Cubic Y3LuPt4Sb4 from first principles

Y3LuPt4Sb4 was built from YPtSb (F-43m) by replacing 25% of the Y by Lu in an ordered pattern.

The geometry is from PBEsol (VASP, 500 eV cutoff) under symmetry constraints. Values from LDA (GPAW) follow a separate relaxation.

Computing times, on virtual CPUs of a shared Intel Xeon server
Method | k-points | One run
PBEsol (VASP) | 4×4×4 | not given
LDA (GPAW) | 4×4×4 | 3.8 min on 4 CPUs
One run is the wall time to compute the 12-atom cell from scratch, at fixed geometry with those k-points, plus any analysis of its bands, orbitals and charges, which differs between methods.

Spin-orbit coupling is left out of the properties listed below, though the crystal holds Pt. The thermal expansion is from quasi-harmonic theory to first order, for the perfect crystal. Against 85 measured crystals, PBEsol's mean coefficient was typically 8% off in insulators and 12% in metals, mostly too low, and one time in ten a quarter off or more. The phonons were computed in supercells, with k-meshes of their own. The heat capacity is that of harmonic phonons and any free electrons at the static lattice, with the work of expansion. Against 97 measured crystals, PBEsol's heat capacity was typically 1.5% off, and one time in ten 5% or more.

Cubic, P-43m (No. 215), with a = 6.510 Å
Lu 1b (1/2, 1/2, 1/2)
Y 3d (0, 0, 1/2)
Sb 1a (0, 0, 0), 3c (0, 1/2, 1/2)
Pt 4e (0.253, 0.253, 0.253)

At 0 K, PBEsol finds no imaginary vibration at the zone centre.

Property | PBEsol | LDA
Band gap (eV) | 0.25 | 0.39
Formation energy (eV/atom) | −1.220 | n/a
Volume per atom (Å³) | 22.99 | 22.37
Mean linear thermal expansion coefficient at 300 K (10⁻⁶/K) | 9.38 | n/a
Heat capacity at constant pressure at 300 K (J/(K·mol of atoms)) | 24.4 | n/a

The PBEsol gap is so narrow that the bands may be crossed or inverted.